Relaxed structures: CaLaPTe

Films of CaLaPTe with (11-20) faces were cut to different thicknesses. Each has the bulk's composition, and bare surfaces. The in-plane lattice was held at the bulk's, and all atoms relaxed.

The (11-20) surface of CaLaPTe (R3m), 6.5 Å film, relaxed in HSE06:
12
Lattice="7.6608 0.0093 0 -2.5047 7.1478 0 0 0 17.3259" pbc="T T F"
Te 1.297 1.88 6.285
La 4.487 0.015 6.545
P 3.99 5.391 6.644
Ca -1.286 3.685 6.749
Ca 0.053 0.084 8.663
P 5.255 1.781 8.663
La 2.875 3.602 8.663
Te 0.254 5.574 8.663
Ca -1.286 3.685 10.577
P 3.99 5.391 10.682
La 4.487 0.015 10.781
Te 1.297 1.88 11.041

The (11-20) surface of CaLaPTe (R3m), 6.5 Å film, relaxed in PBEsol:
12
Lattice="7.5532 0.0007 0 -2.4775 7.0701 0 0 0 17.3259" pbc="T T F"
Te 1.306 1.806 6.319
La 4.387 0.059 6.549
P 3.913 5.326 6.661
Ca -1.266 3.652 6.761
Ca 0.047 0.056 8.663
P 5.198 1.762 8.663
La 2.838 3.568 8.663
Te 0.256 5.51 8.663
Ca -1.266 3.652 10.565
P 3.913 5.326 10.665
La 4.387 0.059 10.776
Te 1.306 1.806 11.007

The (11-20) surface of CaLaPTe (R3m), 6.5 Å film, relaxed in r2SCAN:
12
Lattice="7.6722 0.006 0 -2.5116 7.1674 0 0 0 17.3259" pbc="T T F"
Te 1.281 1.881 6.279
La 4.504 0.021 6.528
P 3.999 5.397 6.654
Ca -1.291 3.701 6.752
Ca 0.056 0.078 8.663
P 5.27 1.784 8.663
La 2.872 3.601 8.663
Te 0.252 5.592 8.663
Ca -1.291 3.701 10.574
P 3.999 5.397 10.672
La 4.504 0.021 10.798
Te 1.281 1.881 11.047

The (11-20) surface of CaLaPTe (R3m), 10.8 Å film, relaxed in HSE06:
20
Lattice="7.6608 0.0093 0 -2.5047 7.1478 0 0 0 21.6519" pbc="T T F"
Te 1.43 1.842 6.271
La 4.332 0.046 6.584
P 3.962 5.454 6.59
Ca -1.273 3.673 6.711
Ca 0.031 0.039 8.545
P 5.279 1.819 8.584
La 2.955 3.686 8.557
Te 0.21 5.472 8.663
La 4.372 0.142 10.826
Te 1.41 1.814 10.826
Ca 6.375 3.585 10.826
P 4.006 5.376 10.826
Te 0.21 5.472 12.989
Ca 0.031 0.039 13.107
P 5.279 1.819 13.068
La 2.955 3.686 13.095
Ca -1.273 3.673 14.941
La 4.332 0.046 15.068
P 3.962 5.454 15.062
Te 1.43 1.842 15.381

The (11-20) surface of CaLaPTe (R3m), 10.8 Å film, relaxed in PBEsol:
20
Lattice="7.5532 0.0007 0 -2.4775 7.0701 0 0 0 21.6519" pbc="T T F"
Te 1.409 1.806 6.332
La 4.254 0.06 6.608
P 3.903 5.387 6.637
Ca -1.258 3.636 6.745
Ca 0.03 0.028 8.582
P 5.21 1.793 8.607
La 2.909 3.639 8.596
Te 0.203 5.412 8.691
La 4.301 0.147 10.826
Te 1.386 1.784 10.826
Ca 6.295 3.537 10.826
P 3.951 5.31 10.826
P 5.21 1.793 13.045
Te 0.203 5.412 12.96
Ca 0.03 0.028 13.07
La 2.909 3.639 13.055
Ca -1.258 3.636 14.907
La 4.254 0.06 15.044
P 3.903 5.387 15.015
Te 1.409 1.806 15.32

The (11-20) surface of CaLaPTe (R3m), 10.8 Å film, relaxed in r2SCAN:
20
Lattice="7.6722 0.006 0 -2.5116 7.1674 0 0 0 21.6519" pbc="T T F"
Te 1.421 1.847 6.26
La 4.346 0.048 6.56
P 3.974 5.464 6.594
Ca -1.277 3.685 6.707
Ca 0.033 0.037 8.543
P 5.292 1.822 8.577
La 2.954 3.688 8.553
Te 0.203 5.487 8.652
La 4.375 0.141 10.826
Te 1.403 1.816 10.826
Ca 6.383 3.597 10.826
P 4.012 5.389 10.826
Te 0.203 5.487 13
Ca 0.033 0.037 13.109
P 5.292 1.822 13.075
La 2.954 3.688 13.099
Ca -1.277 3.685 14.945
La 4.346 0.048 15.092
P 3.974 5.464 15.058
Te 1.421 1.847 15.391

The (11-20) surface of CaLaPTe (R3m), 15.1 Å film, relaxed in HSE06:
28
Lattice="7.6608 0.0093 0 -2.5047 7.1478 0 0 0 25.9778" pbc="T T F"
Te 1.43 1.847 6.249
La 4.324 0.052 6.57
P 3.965 5.461 6.572
Ca -1.279 3.668 6.692
Ca 0.025 0.051 8.518
La 2.955 3.687 8.516
P 5.269 1.819 8.565
Te 0.204 5.469 8.631
La 4.323 0.149 10.84
Te 1.427 1.821 10.806
Ca 6.397 3.586 10.828
P 4.01 5.397 10.807
P 5.293 1.846 12.989
La 3.01 3.724 12.989
Te 0.2 5.42 12.989
Ca -2.49 7.118 12.989
La 4.323 0.149 15.138
Te 1.427 1.821 15.172
Ca 6.397 3.586 15.15
P 4.01 5.397 15.171
Te 0.204 5.469 17.347
P 5.269 1.819 17.413
Ca 0.025 0.051 17.46
La 2.955 3.687 17.461
Ca -1.279 3.668 19.286
La 4.324 0.052 19.407
P 3.965 5.461 19.406
Te 1.43 1.847 19.728

The (11-20) surface of CaLaPTe (R3m), 15.1 Å film, relaxed in PBEsol:
28
Lattice="7.5532 0.0007 0 -2.4775 7.0701 0 0 0 25.9778" pbc="T T F"
Te 1.406 1.813 6.334
La 4.247 0.064 6.617
P 3.905 5.395 6.645
Ca -1.266 3.631 6.75
Ca 0.025 0.042 8.581
P 5.199 1.792 8.614
La 2.908 3.642 8.584
Te 0.195 5.41 8.682
Te 1.402 1.794 10.834
Ca -1.24 3.539 10.842
P 3.955 5.332 10.825
La 4.256 0.147 10.861
P 5.227 1.824 12.989
La 2.964 3.675 12.989
Te 0.188 5.354 12.989
Ca -2.46 7.038 12.989
La 4.256 0.147 15.117
Te 1.402 1.794 15.144
Ca -1.24 3.539 15.135
P 3.955 5.332 15.153
Te 0.195 5.41 17.296
Ca 0.025 0.042 17.397
P 5.199 1.792 17.363
La 2.908 3.642 17.394
Ca -1.266 3.631 19.228
P 3.905 5.395 19.333
La 4.247 0.064 19.361
Te 1.406 1.813 19.644

The (11-20) surface of CaLaPTe (R3m), 15.1 Å film, relaxed in r2SCAN:
28
Lattice="7.6722 0.006 0 -2.5116 7.1674 0 0 0 25.9778" pbc="T T F"
Te 1.422 1.852 6.233
La 4.337 0.053 6.539
P 3.978 5.471 6.571
Ca -1.282 3.681 6.681
Ca 0.029 0.05 8.511
La 2.954 3.69 8.507
P 5.282 1.822 8.55
Te 0.198 5.484 8.614
La 4.327 0.148 10.832
Te 1.421 1.823 10.801
Ca 6.406 3.595 10.821
P 4.017 5.411 10.803
P 5.304 1.85 12.989
La 3.011 3.731 12.989
Te 0.189 5.431 12.989
Ca -2.497 7.138 12.989
La 4.327 0.148 15.146
Te 1.421 1.823 15.177
Ca 6.406 3.595 15.157
P 4.017 5.411 15.175
P 5.282 1.822 17.427
Te 0.198 5.484 17.364
Ca 0.029 0.05 17.466
La 2.954 3.69 17.471
Ca -1.282 3.681 19.296
La 4.337 0.053 19.439
P 3.978 5.471 19.407
Te 1.422 1.852 19.745

The (11-20) surface of CaLaPTe (R3m), 19.5 Å film, relaxed in HSE06:
36
Lattice="7.6608 0.0093 0 -2.5047 7.1478 0 0 0 30.3037" pbc="T T F"
Te 1.43 1.85 6.228
La 4.32 0.054 6.55
P 3.964 5.465 6.55
Ca -1.28 3.67 6.67
Ca 0.024 0.053 8.494
P 5.267 1.821 8.542
La 2.954 3.69 8.49
Te 0.202 5.47 8.607
La 4.317 0.151 10.825
Te 1.427 1.826 10.784
Ca 6.394 3.584 10.809
P 4.012 5.402 10.786
La 3.014 3.725 12.948
P 5.284 1.844 12.969
Te 0.195 5.416 12.956
Ca -2.494 7.129 12.957
La 4.285 0.153 15.152
Te 1.439 1.827 15.152
Ca -1.243 3.575 15.152
P 4.015 5.409 15.152
P 5.284 1.844 17.335
Te 0.195 5.416 17.348
Ca -2.494 7.129 17.346
La 3.014 3.725 17.355
La 4.317 0.151 19.479
Te 1.427 1.826 19.52
Ca 6.394 3.584 19.495
P 4.012 5.402 19.517
Te 0.202 5.47 21.697
Ca 0.024 0.053 21.809
P 5.267 1.821 21.761
La 2.954 3.69 21.814
Ca -1.28 3.67 23.634
La 4.32 0.054 23.754
P 3.964 5.465 23.754
Te 1.43 1.85 24.076

The (11-20) surface of CaLaPTe (R3m), 19.5 Å film, relaxed in PBEsol:
36
Lattice="7.5532 0.0007 0 -2.4775 7.0701 0 0 0 30.3037" pbc="T T F"
Te 1.405 1.817 6.338
La 4.243 0.066 6.62
P 3.905 5.399 6.646
Ca -1.268 3.631 6.752
Ca 0.023 0.045 8.582
P 5.195 1.793 8.616
La 2.907 3.645 8.581
Te 0.192 5.411 8.682
Te 1.401 1.8 10.836
Ca 6.309 3.537 10.847
P 3.956 5.337 10.827
La 4.251 0.148 10.869
P 5.216 1.821 12.994
La 2.966 3.676 12.975
Te 0.182 5.352 12.979
Ca -2.464 7.051 12.983
La 4.222 0.146 15.152
Te 1.414 1.802 15.152
Ca -1.222 3.538 15.152
P 3.96 5.345 15.152
P 5.216 1.821 17.309
La 2.966 3.676 17.329
Te 0.182 5.352 17.324
Ca -2.464 7.051 17.32
La 4.251 0.148 19.435
Te 1.401 1.8 19.468
Ca 6.309 3.537 19.457
P 3.956 5.337 19.476
Te 0.192 5.411 21.621
Ca 0.023 0.045 21.722
P 5.195 1.793 21.687
La 2.907 3.645 21.722
Ca -1.268 3.631 23.551
La 4.243 0.066 23.683
P 3.905 5.399 23.657
Te 1.405 1.817 23.966

The (11-20) surface of CaLaPTe (R3m), 19.5 Å film, relaxed in r2SCAN:
36
Lattice="7.6722 0.006 0 -2.5116 7.1674 0 0 0 30.3037" pbc="T T F"
Te 1.422 1.855 6.206
La 4.334 0.055 6.512
P 3.978 5.475 6.542
Ca -1.284 3.681 6.653
Ca 0.027 0.052 8.482
P 5.28 1.823 8.522
La 2.954 3.693 8.475
Te 0.196 5.485 8.584
La 4.322 0.149 10.81
Te 1.421 1.828 10.772
Ca 6.404 3.593 10.796
P 4.019 5.415 10.776
La 3.015 3.732 12.944
Te 0.185 5.427 12.95
P 5.295 1.849 12.961
Ca -2.5 7.149 12.952
La 4.289 0.151 15.152
Te 1.434 1.829 15.152
Ca -1.245 3.585 15.152
P 4.023 5.424 15.152
P 5.295 1.849 17.342
La 3.015 3.732 17.36
Te 0.185 5.427 17.354
Ca -2.5 7.149 17.352
La 4.322 0.149 19.494
Te 1.421 1.828 19.531
Ca 6.404 3.593 19.508
P 4.019 5.415 19.528
Te 0.196 5.485 21.72
Ca 0.027 0.052 21.822
P 5.28 1.823 21.782
La 2.954 3.693 21.829
Ca -1.284 3.681 23.65
La 4.334 0.055 23.792
P 3.978 5.475 23.761
Te 1.422 1.855 24.098
